Relaxed structures: Ti2Sn

In Ti2Sn, every Sn atom was replaced by Cd or Sb. Each began in the structure of Ti2Sn, and the atoms and the lattice relaxed within its symmetry.

Ti2Sn (P63/mmc), relaxed in r2SCAN (our DFT code):
{"group": "P6_3/mmc", "cell": {"a": 4.73, "c": 5.621}, "sites": [["Sn", "2d", "1/3", "2/3", 0.75], ["Ti", "2a", 0, 0, 0], ["Ti", "2c", "1/3", "2/3", 0.25]]}

Ti2Sn (P63/mmc), relaxed in WC (GPAW):
{"group": "P6_3/mmc", "cell": {"a": 4.693, "c": 5.569}, "sites": [["Sn", "2d", "1/3", "2/3", 0.75], ["Ti", "2a", 0, 0, 0], ["Ti", "2c", "1/3", "2/3", 0.25]]}

Ti2Sn (P63/mmc), relaxed in SCAN (VASP):
{"group": "P6_3/mmc", "cell": {"a": 4.713, "c": 5.604}, "sites": [["Sn", "2d", "1/3", "2/3", 0.75], ["Ti", "2a", 0, 0, 0], ["Ti", "2c", "1/3", "2/3", 0.25]]}

Ti2Sn (P63/mmc), relaxed in MS1 (VASP):
{"group": "P6_3/mmc", "cell": {"a": 4.731, "c": 5.608}, "sites": [["Sn", "2d", "1/3", "2/3", 0.75], ["Ti", "2a", 0, 0, 0], ["Ti", "2c", "1/3", "2/3", 0.25]]}

Ti2Sn (P63/mmc), relaxed in HSE03 (our DFT code):
{"group": "P6_3/mmc", "cell": {"a": 4.716, "c": 5.603}, "sites": [["Sn", "2d", "1/3", "2/3", 0.75], ["Ti", "2a", 0, 0, 0], ["Ti", "2c", "1/3", "2/3", 0.25]]}

Ti2Sn (P63/mmc), relaxed in HSE06 (our DFT code):
{"group": "P6_3/mmc", "cell": {"a": 4.71, "c": 5.596}, "sites": [["Sn", "2d", "1/3", "2/3", 0.75], ["Ti", "2a", 0, 0, 0], ["Ti", "2c", "1/3", "2/3", 0.25]]}

Ti2Cd (P63/mmc), spin-polarized, relaxed in r2SCAN (our DFT code):
{"group": "P6_3/mmc", "cell": {"a": 4.716, "c": 5.754}, "sites": [["Cd", "2d", "1/3", "2/3", 0.75], ["Ti", "2a", 0, 0, 0], ["Ti", "2c", "1/3", "2/3", 0.25]]}

Ti2Cd (P63/mmc), spin-polarized, relaxed in PBEsol (our DFT code):
{"group": "P6_3/mmc", "cell": {"a": 4.671, "c": 5.645}, "sites": [["Cd", "2d", "1/3", "2/3", 0.75], ["Ti", "2a", 0, 0, 0], ["Ti", "2c", "1/3", "2/3", 0.25]]}

Ti2Cd (P63/mmc), spin-polarized, relaxed in MS1 (VASP):
{"group": "P6_3/mmc", "cell": {"a": 4.715, "c": 5.751}, "sites": [["Cd", "2d", "1/3", "2/3", 0.75], ["Ti", "2a", 0, 0, 0], ["Ti", "2c", "1/3", "2/3", 0.25]]}

Ti2Cd (P63/mmc), spin-polarized, relaxed in HSE03 (our DFT code):
{"group": "P6_3/mmc", "cell": {"a": 4.724, "c": 5.744}, "sites": [["Cd", "2d", "1/3", "2/3", 0.75], ["Ti", "2a", 0, 0, 0], ["Ti", "2c", "1/3", "2/3", 0.25]]}

Ti2Cd (P63/mmc), spin-polarized, relaxed in HSE06 (our DFT code):
{"group": "P6_3/mmc", "cell": {"a": 4.721, "c": 5.737}, "sites": [["Cd", "2d", "1/3", "2/3", 0.75], ["Ti", "2a", 0, 0, 0], ["Ti", "2c", "1/3", "2/3", 0.25]]}

Ti2Sb (P63/mmc), relaxed in r2SCAN (our DFT code):
{"group": "P6_3/mmc", "cell": {"a": 4.752, "c": 5.555}, "sites": [["Sb", "2d", "1/3", "2/3", 0.75], ["Ti", "2a", 0, 0, 0], ["Ti", "2c", "1/3", "2/3", 0.25]]}

Ti2Sb (P63/mmc), relaxed in PBEsol (our DFT code):
{"group": "P6_3/mmc", "cell": {"a": 4.703, "c": 5.515}, "sites": [["Sb", "2d", "1/3", "2/3", 0.75], ["Ti", "2a", 0, 0, 0], ["Ti", "2c", "1/3", "2/3", 0.25]]}

Ti2Sb (P63/mmc), relaxed in WC (GPAW):
{"group": "P6_3/mmc", "cell": {"a": 4.705, "c": 5.519}, "sites": [["Sb", "2d", "1/3", "2/3", 0.75], ["Ti", "2a", 0, 0, 0], ["Ti", "2c", "1/3", "2/3", 0.25]]}

Ti2Sb (P63/mmc), relaxed in SCAN (VASP):
{"group": "P6_3/mmc", "cell": {"a": 4.735, "c": 5.542}, "sites": [["Sb", "2d", "1/3", "2/3", 0.75], ["Ti", "2a", 0, 0, 0], ["Ti", "2c", "1/3", "2/3", 0.25]]}

Ti2Sb (P63/mmc), relaxed in MS1 (VASP):
{"group": "P6_3/mmc", "cell": {"a": 4.748, "c": 5.558}, "sites": [["Sb", "2d", "1/3", "2/3", 0.75], ["Ti", "2a", 0, 0, 0], ["Ti", "2c", "1/3", "2/3", 0.25]]}

Ti2Sb (P63/mmc), relaxed in HSE03 (our DFT code):
{"group": "P6_3/mmc", "cell": {"a": 4.745, "c": 5.507}, "sites": [["Sb", "2d", "1/3", "2/3", 0.75], ["Ti", "2a", 0, 0, 0], ["Ti", "2c", "1/3", "2/3", 0.25]]}

Ti2Sb (P63/mmc), relaxed in HSE06 (our DFT code):
{"group": "P6_3/mmc", "cell": {"a": 4.743, "c": 5.494}, "sites": [["Sb", "2d", "1/3", "2/3", 0.75], ["Ti", "2a", 0, 0, 0], ["Ti", "2c", "1/3", "2/3", 0.25]]}
